Relaxed structures: InGaAl3P5

In InGaAl3P5, one Al atom in 12 (site 2 of 3) was replaced by Ge or Cd. All runs used one cell of 40 atoms, in which the atoms and the lattice relaxed.

Ge substituting for Al (site 2 of 3) in InGaAl3P5 (P1), 1 in 12, relaxed in r2SCAN:
40
Lattice="1.4973 -7.8792 -5.3301 -1.5136 -7.8869 5.337 -8.6868 1.9641 -5.3436" pbc="T T T"
P -5.691 -5.92 -8.762
Al -6.109 -7.885 -7.473
Al -6.112 -3.966 -7.465
P -8.318 -0.007 -6.635
In -2.279 -7.877 -6.403
P -4.686 -7.886 -5.585
P -4.683 -3.954 -5.59
Al -8.639 -13.784 -5.315
Al -8.665 -9.856 -5.323
Al -8.662 -5.923 -5.326
Al -8.624 -1.994 -5.319
P -0.643 -7.89 -4.458
Ga -4.972 -9.85 -4.282
Ga -4.967 -5.918 -4.286
Ga -4.987 -1.994 -4.288
P -7.203 -9.902 -3.431
P -7.198 -5.876 -3.433
P -7.19 -1.97 -3.429
Al -1.073 -9.852 -3.192
Al -1.075 -5.921 -3.197
P -3.368 -13.803 -2.585
P -3.355 -9.861 -2.571
P -3.357 -5.913 -2.571
P -3.348 -1.967 -2.579
Ge -7.598 -7.894 -2.158
Al -7.618 -3.922 -2.133
P 0.344 -13.784 -1.29
P 0.352 -9.854 -1.285
P 0.353 -5.923 -1.292
In -3.792 -11.836 -1.071
In -3.774 -7.887 -1.078
In -3.781 -3.937 -1.069
P -6.189 -3.936 -0.257
P -6.192 -7.891 -0.244
P -2.169 -11.833 0.89
P -2.166 -7.885 0.89
P -2.143 -3.937 0.874
Ga -6.499 -5.897 1.046
Al -2.586 -9.859 2.13
Al -2.584 -5.906 2.136

Ge substituting for Al (site 2 of 3) in InGaAl3P5 (P1), 1 in 12, relaxed in PBEsol:
40
Lattice="1.5074 -7.8527 -5.3246 -1.5129 -7.844 5.3103 -8.6426 1.9542 -5.3044" pbc="T T T"
P -5.646 -5.892 -8.724
Al -6.07 -7.858 -7.454
Al -6.073 -3.953 -7.426
P -8.259 -0.005 -6.596
In -2.254 -7.849 -6.386
P -4.647 -7.853 -5.574
P -4.652 -3.948 -5.556
Al -8.583 -13.721 -5.294
Al -8.615 -9.807 -5.298
Al -8.614 -5.909 -5.297
Al -8.573 -1.99 -5.283
P -0.626 -7.863 -4.454
Ga -4.931 -9.8 -4.27
Ga -4.934 -5.911 -4.264
Ga -4.959 -1.992 -4.271
P -7.155 -9.831 -3.405
P -7.16 -5.876 -3.398
P -7.148 -1.97 -3.402
Al -1.059 -9.816 -3.197
Al -1.055 -5.905 -3.19
P -3.338 -13.744 -2.597
P -3.33 -9.824 -2.561
P -3.327 -5.884 -2.561
P -3.331 -1.952 -2.571
Ge -7.568 -7.854 -2.144
Al -7.586 -3.911 -2.109
P 0.354 -13.718 -1.297
P 0.361 -9.811 -1.3
P 0.363 -5.902 -1.287
In -3.773 -11.794 -1.074
In -3.748 -7.854 -1.078
In -3.768 -3.917 -1.068
P -6.163 -7.849 -0.257
P -6.161 -3.905 -0.242
P -2.155 -11.781 0.875
P -2.154 -7.843 0.884
P -2.133 -3.911 0.86
Ga -6.479 -5.862 1.039
Al -2.576 -9.814 2.106
Al -2.569 -5.869 2.121

Cd substituting for Al (site 2 of 3) in InGaAl3P5 (P1), 1 in 12, relaxed in r2SCAN:
40
Lattice="1.5496 -7.8412 -5.3862 -1.5269 -7.8433 5.3957 -8.6951 1.9764 -5.3491" pbc="T T T"
Al -7.13 -5.868 -10.704
P -5.648 -5.887 -8.823
Al -6.07 -7.829 -7.508
Al -6.069 -3.919 -7.533
P -8.295 -11.769 -6.666
P -8.299 -7.823 -6.655
In -2.244 -7.844 -6.429
P -4.648 -7.832 -5.614
P -4.628 -3.882 -5.639
Al -8.625 -9.806 -5.344
Al -8.622 -5.836 -5.348
Al -8.677 -1.945 -5.315
P -0.63 -7.821 -4.463
Ga -4.953 -9.821 -4.321
Ga -4.957 -5.839 -4.322
Ga -4.974 -1.95 -4.276
P -7.143 -9.907 -3.516
P -7.149 -5.756 -3.518
P -7.198 -1.929 -3.435
Al -1.041 -9.796 -3.204
Al -1.062 -5.857 -3.214
P -3.326 -13.715 -2.55
P -3.33 -9.787 -2.595
P -3.344 -5.88 -2.59
P -3.351 -1.971 -2.57
Cd -7.642 -7.827 -2.155
Al -7.607 -3.897 -2.145
P 0.384 -5.859 -1.331
P 0.234 -1.963 -1.244
In -3.757 -11.731 -1.044
In -3.773 -7.836 -1.033
In -3.77 -3.934 -1.039
P -6.172 -3.944 -0.243
P -6.117 -7.84 -0.129
P -2.134 -11.751 0.906
P -2.126 -7.845 0.909
P -2.176 -3.939 0.935
Ga -6.499 -5.877 1.119
Al -2.593 -9.798 2.193
Al -2.6 -5.901 2.185

Cd substituting for Al (site 2 of 3) in InGaAl3P5 (P1), 1 in 12, relaxed in PBEsol:
40
Lattice="1.5323 -7.8236 -5.3656 -1.5221 -7.8293 5.3768 -8.6814 1.966 -5.344" pbc="T T T"
Al -7.13 -5.859 -10.679
P -5.649 -5.878 -8.803
Al -6.071 -7.818 -7.492
Al -6.068 -3.912 -7.519
P -8.298 -7.815 -6.642
In -2.254 -7.831 -6.409
P -4.649 -7.82 -5.598
P -4.631 -3.877 -5.625
Al -8.614 -9.795 -5.338
Al -8.608 -5.829 -5.344
Al -8.662 -1.947 -5.31
P -0.644 -7.805 -4.453
Ga -4.955 -9.804 -4.31
Ga -4.956 -5.831 -4.311
Ga -4.967 -1.945 -4.27
P -7.143 -9.875 -3.505
P -7.146 -5.765 -3.508
P -7.184 -1.934 -3.436
Al -1.053 -9.777 -3.193
Al -1.071 -5.844 -3.202
P -3.339 -9.766 -2.586
P -3.35 -5.873 -2.58
P -3.354 -1.97 -2.563
P -3.342 -13.691 -2.54
Cd -7.636 -7.817 -2.157
Al -7.594 -3.898 -2.148
P 0.379 -5.842 -1.329
P -9.826 -3.931 -1.293
P 0.242 -1.959 -1.246
In -3.759 -11.708 -1.044
In -3.775 -7.823 -1.032
In -3.766 -3.929 -1.039
P -6.161 -3.939 -0.25
P -6.121 -7.828 -0.154
P -2.136 -11.727 0.897
P -2.125 -7.834 0.897
P -2.174 -3.935 0.927
Ga -6.484 -5.873 1.104
Al -2.595 -9.779 2.186
Al -2.6 -5.896 2.178
